Relaxed structures: Sn2Si5C

One point defect at a time was put into Sn2Si5C: C vacancy; Si-on-C antisite; Sn-on-Si antisite (site 4 of 5). The perfect cell has 32 atoms. Its lattice was held, and the atoms relaxed.

Sn2Si5C (Pm), relaxed in r2SCAN:
{"group": "Pm", "cell": {"a": 6.617, "b": 3.852, "c": 6.826, "beta": 108.65}, "sites": [["C", "1a", 0.8867, 0, 0.6443], ["Si", "1a", 0.2078, 0, 0.7364], ["Si", "1a", 0.3668, 0, 0.0947], ["Si", "1b", 0.3798, 0.5, 0.6495], ["Si", "1b", 0.7757, 0.5, 0.7314], ["Si", "1b", 0.8639, 0.5, 0.095], ["Sn", "1a", 0.7653, 0, 0.2864], ["Sn", "1b", 0.2541, 0.5, 0.2622]]}

Sn2Si5C (Pm), relaxed in PBEsol:
{"group": "Pm", "cell": {"a": 6.52, "b": 3.78, "c": 6.859, "beta": 107.84}, "sites": [["C", "1a", 0.8855, 0, 0.6467], ["Si", "1a", 0.2053, 0, 0.7354], ["Si", "1a", 0.3675, 0, 0.0892], ["Si", "1b", 0.3842, 0.5, 0.6524], ["Si", "1b", 0.7791, 0.5, 0.7283], ["Si", "1b", 0.8586, 0.5, 0.0878], ["Sn", "1a", 0.7673, 0, 0.2931], ["Sn", "1b", 0.2526, 0.5, 0.2671]]}

Sn2Si5C (Pm), relaxed in r2SCAN+SOC:
{"group": "Pm", "cell": {"a": 6.615, "b": 3.851, "c": 6.826, "beta": 108.64}, "sites": [["C", "1a", 0.8867, 0, 0.6443], ["Si", "1a", 0.2078, 0, 0.7364], ["Si", "1a", 0.3668, 0, 0.0948], ["Si", "1b", 0.3797, 0.5, 0.6494], ["Si", "1b", 0.7757, 0.5, 0.7315], ["Si", "1b", 0.8639, 0.5, 0.0951], ["Sn", "1a", 0.7653, 0, 0.2864], ["Sn", "1b", 0.2541, 0.5, 0.2621]]}

A neutral C vacancy in Sn2Si5C (Pm), 32-atom cell, relaxed in r2SCAN:
31
Lattice="4.4229 0 6.4762 -6.6171 7.7037 -0.0122 -6.6171 -7.7037 -0.0122" pbc="T T T"
Si -8.095 -1.734 0.475
Si -4.475 0 0.524
Si -8.095 1.734 0.475
Si -7.561 -5.755 0.588
Si -4.534 -3.764 0.555
Si -4.534 3.764 0.555
Si -7.561 5.755 0.588
Si -9.719 0 0.758
Sn -5.223 -6.04 1.545
Sn -5.223 6.04 1.545
Sn -5.834 -1.834 1.572
Sn -5.834 1.834 1.572
Sn -2.212 0 1.691
Sn -2.238 -3.82 1.765
Sn -2.238 3.82 1.765
Sn -8.775 0 3.818
C -2.166 0 4.031
C -2.244 -3.735 4.118
Si -5.488 -1.974 4.068
Si 1.016 -1.996 4.086
Si -5.488 1.974 4.068
Si 1.016 1.996 4.086
C -2.244 3.735 4.118
Si -3.112 -1.944 4.616
Si -3.112 1.944 4.616
Si -3.281 -5.351 4.749
Si -0.334 -3.853 4.683
Si -0.247 0 4.671
Si -0.334 3.853 4.683
Si -3.281 5.351 4.749
Si -6.347 0 5

A neutral C vacancy in Sn2Si5C (Pm), 32-atom cell, relaxed in PBEsol:
31
Lattice="4.3815 0 6.5539 -6.5195 7.5594 -0.0367 -6.5195 -7.5594 -0.0367" pbc="T T T"
Si -8.003 -1.685 0.39
Si -8.003 1.685 0.39
Si -7.397 -5.635 0.537
Si -4.471 -3.642 0.525
Si -4.405 0 0.492
Si -4.471 3.642 0.525
Si -7.397 5.635 0.537
Si -9.637 0 0.699
Sn -5.104 -5.914 1.586
Sn -5.808 -1.778 1.62
Sn -5.808 1.778 1.62
Sn -5.104 5.914 1.586
Sn -2.163 0 1.703
Sn -2.194 -3.736 1.798
Sn -2.194 3.736 1.798
Sn -8.617 0 3.768
C -2.194 -3.635 4.142
Si -5.385 -1.929 4.112
C -2.126 0 4.053
Si -5.385 1.929 4.112
C -2.194 3.635 4.142
Si 1.031 -1.96 4.151
Si 1.031 1.96 4.151
Si -3.019 -1.859 4.619
Si -3.019 1.859 4.619
Si -0.322 -3.782 4.729
Si -0.234 0 4.713
Si -0.322 3.782 4.729
Si -3.198 -5.226 4.782
Si -3.198 5.226 4.782
Si -6.285 0 5.064

A neutral Si-on-C antisite in Sn2Si5C (Pm), 32-atom cell, relaxed in r2SCAN:
32
Lattice="4.4229 0 6.4762 -6.6171 7.7037 -0.0122 -6.6171 -7.7037 -0.0122" pbc="T T T"
Si -4.395 -3.842 0.605
Si -7.691 -1.985 0.555
Si -11.019 0 0.616
Si -4.39 0 0.597
Si -7.691 1.985 0.555
Si -4.395 3.842 0.605
Si -7.758 -5.726 0.654
Si -7.758 5.726 0.654
Sn -8.758 0 1.599
Sn -5.513 -5.763 1.667
Sn -5.502 -1.914 1.679
Sn -5.502 1.914 1.679
Sn -5.513 5.763 1.667
Sn -2.184 0 1.826
Sn -2.205 -3.88 1.882
Sn -2.205 3.88 1.882
C -2.132 0 4.142
C -2.203 -3.801 4.19
Si -5.447 -1.989 4.181
Si 1.029 -1.98 4.189
Si -8.841 0 4.169
Si -5.447 1.989 4.181
Si 1.029 1.98 4.189
C -2.203 3.801 4.19
Si -3.053 -1.974 4.708
Si -3.053 1.974 4.708
Si -3.234 -5.466 4.806
Si -0.28 -3.864 4.77
Si -6.544 0 4.813
Si -0.222 0 4.763
Si -0.28 3.864 4.77
Si -3.234 5.466 4.806

A neutral Si-on-C antisite in Sn2Si5C (Pm), 32-atom cell, relaxed in PBEsol:
32
Lattice="4.3815 0 6.5539 -6.5195 7.5594 -0.0367 -6.5195 -7.5594 -0.0367" pbc="T T T"
Si -4.299 -3.758 0.547
Si -7.596 -1.966 0.489
Si -4.293 0 0.545
Si -7.596 1.966 0.489
Si -4.299 3.758 0.547
Si -7.667 -5.609 0.588
Si -10.836 0 0.562
Si -7.667 5.609 0.588
Sn -8.606 0 1.646
Sn -5.442 -5.64 1.68
Sn -5.433 -1.872 1.696
Sn -5.433 1.872 1.696
Sn -5.442 5.64 1.68
Sn -2.178 -3.81 1.947
Sn -2.139 0 1.88
Sn -2.178 3.81 1.947
C -2.154 -3.679 4.234
Si -5.333 -1.962 4.206
Si 1.049 -1.94 4.235
Si -8.723 0 4.221
C -2.104 0 4.201
Si 1.049 1.94 4.235
Si -5.333 1.962 4.206
C -2.154 3.679 4.234
Si -2.966 -1.876 4.727
Si -2.966 1.876 4.727
Si -3.158 -5.313 4.83
Si -0.273 -3.783 4.804
Si -6.434 0 4.832
Si -0.209 0 4.799
Si -0.273 3.783 4.804
Si -3.158 5.313 4.83

A neutral Sn-on-Si antisite (site 4 of 5) in Sn2Si5C (Pm), 32-atom cell, relaxed in r2SCAN:
32
Lattice="4.4229 0 6.4762 -6.6171 7.7037 -0.0122 -6.6171 -7.7037 -0.0122" pbc="T T T"
Si -4.398 -3.841 0.605
Si -7.695 -1.971 0.556
Si -11.015 -0.01 0.593
Si -4.415 -0.001 0.601
Si -4.415 3.853 0.601
Si -7.695 5.823 0.556
Si -7.789 -5.778 0.687
Si -7.753 1.926 0.677
Sn -5.533 -5.778 1.676
Sn -5.512 -1.925 1.713
Sn -5.505 1.926 1.705
Sn -5.512 5.777 1.713
Sn -2.153 -3.757 1.846
Sn -8.77 -0.095 1.834
Sn -2.208 -0.017 1.887
Sn -2.208 3.869 1.887
C -2.017 -3.398 4.082
C -8.634 -0.454 4.07
Si -5.448 -1.98 4.21
Si 1.169 -1.872 4.222
C -2.233 0.009 4.204
Si -5.621 1.926 4.21
Si 0.898 1.926 4.187
C -2.233 3.843 4.204
Sn -3.07 -5.778 4.602
Si -0.209 -3.718 4.747
Si -3.012 -1.841 4.694
Si -6.826 -0.133 4.735
Si -3.012 5.693 4.694
Si -0.304 -0.006 4.763
Si -3.161 1.926 4.777
Si -0.304 3.858 4.763

A neutral Sn-on-Si antisite (site 4 of 5) in Sn2Si5C (Pm), 32-atom cell, relaxed in PBEsol:
32
Lattice="4.3815 0 6.5539 -6.5195 7.5594 -0.0367 -6.5195 -7.5594 -0.0367" pbc="T T T"
Si -4.329 -3.785 0.549
Si -7.575 -1.967 0.498
Si -10.849 0.005 0.513
Si -4.301 0.003 0.55
Si -4.301 3.777 0.55
Si -7.575 5.746 0.498
Si -7.722 -5.67 0.574
Si -7.652 1.89 0.656
Sn -5.505 -5.67 1.703
Sn -5.423 -1.878 1.741
Sn -5.413 1.89 1.732
Sn -5.423 5.657 1.741
Sn -8.641 -0.126 1.849
Sn -2.121 -3.654 1.886
Sn -2.159 -0.002 1.965
Sn -2.159 3.781 1.965
C -1.969 -3.261 4.089
C -8.488 -0.518 4.053
Si -5.337 -1.955 4.248
Si -5.533 1.89 4.249
Si 1.183 -1.825 4.285
C -2.217 0.077 4.28
Si 0.949 1.89 4.257
C -2.217 3.703 4.28
Sn -2.911 -5.67 4.563
Si -2.947 -1.755 4.718
Si -6.734 -0.148 4.732
Si -2.947 5.534 4.718
Si -0.214 -3.632 4.769
Si -0.305 0.006 4.805
Si -3.102 1.89 4.831
Si -0.305 3.773 4.805

A neutral Sn-on-Si antisite (site 4 of 5) in Sn2Si5C (Pm), 32-atom cell, relaxed in r2SCAN+SOC:
32
Lattice="4.4214 0 6.4761 -6.6146 7.7025 -0.0124 -6.6146 -7.7025 -0.0124" pbc="T T T"
Si -4.395 -3.838 0.602
Si -7.694 -1.973 0.557
Si -11.009 -0.013 0.59
Si -4.409 -0.002 0.601
Si -4.409 3.853 0.601
Si -7.694 5.824 0.557
Si -7.749 1.926 0.674
Si -1.167 1.926 0.725
Sn -5.518 -5.777 1.672
Sn -5.511 -1.924 1.707
Sn -5.502 1.926 1.699
Sn -5.511 5.775 1.707
Sn -2.153 -3.76 1.837
Sn -8.768 -0.091 1.824
Sn -2.208 -0.022 1.891
Sn -2.208 3.874 1.891
C -2.028 -3.432 4.083
C -8.643 -0.42 4.07
Si -5.45 -1.976 4.204
Si 1.165 -1.875 4.216
C -2.226 -0.006 4.204
Si -5.611 1.926 4.204
Si 0.898 1.926 4.18
C -2.226 3.857 4.204
Sn -3.081 -5.777 4.632
Si -0.208 -3.729 4.745
Si -3.016 -1.853 4.696
Si -6.822 -0.123 4.733
Si -3.016 5.704 4.696
Si -0.3 -0.011 4.764
Si -3.159 1.926 4.777
Si -0.3 3.862 4.764
